Monoclinic HfTi2Zr3N4 from first principles

This crystal was modelled from Hf3Zr3N4 (Cm; itself made from Hf3N2 by substitution) by replacing 66.7% of the Hf by Ti in an ordered pattern.

How was it computed?
We optimised the atoms and lattice with plane-wave PBEsol in VASP, keeping the symmetry. We then ran LAK (VASP) on the result. For comparison we relaxed it with the machine-learned potential PET-OMat-S.

Computing times, on virtual CPUs of a shared server
Method | k-points | One run
PBEsol (VASP) | 10×6×10 | 3 min on 6 CPUs
LAK (VASP) | 10×6×10 | 5.2 min on 8 CPUs
PET-OMat-S | n/a | under 1 s on 1 CPU
One run is the wall time to compute the 10-atom cell from scratch, at fixed geometry with those k-points, plus any analysis of its bands, orbitals and charges, which differs between methods.

The density of states is a broadened average over interpolated bands, and can be 20% or more from the value at the Fermi level itself.

Where are the atoms?
The crystal is monoclinic (Cm). Its primitive cell in POSCAR format:
HfTi2Zr3N4
1.0
0 3.1662 0
-0.2303 0 5.3859
7.6558 -1.5831 0.5432
N Zr Hf Ti
4 3 1 2
Direct
0.9172 0.2587 0.8344
0.7465 0.2691 0.493
0.4202 0.7817 0.8404
0.2428 0.7985 0.4856
0.1663 0.4562 0.3326
0.498 0.4316 0.996
0.8321 0.6091 0.6642
0.0008 0.937 0.0016
0.3324 0.1073 0.6648
0.677 0.9619 0.3539

What does the calculation predict?
Method | Formation energy (eV/atom) | Volume per atom (Å³) | Density of states within 0.4 eV of E_F (states/eV per atom)
PBEsol | −1.509 | 13.09 | 0.56
PET-OMat-S | −1.393 | 13.53 | n/a
LAK | n/a | n/a | 0.48

It has no band gap in PBEsol, and the states at the Fermi level are mainly Zr d and Ti d.

What is known of its stability?
At 0 K, PET-OMat-S finds almost no stiffness against one strain. Its PBEsol energy of mixing from Hf3Zr3N4 and Ti3Zr3N4 in the Cm structure is +14 meV/atom.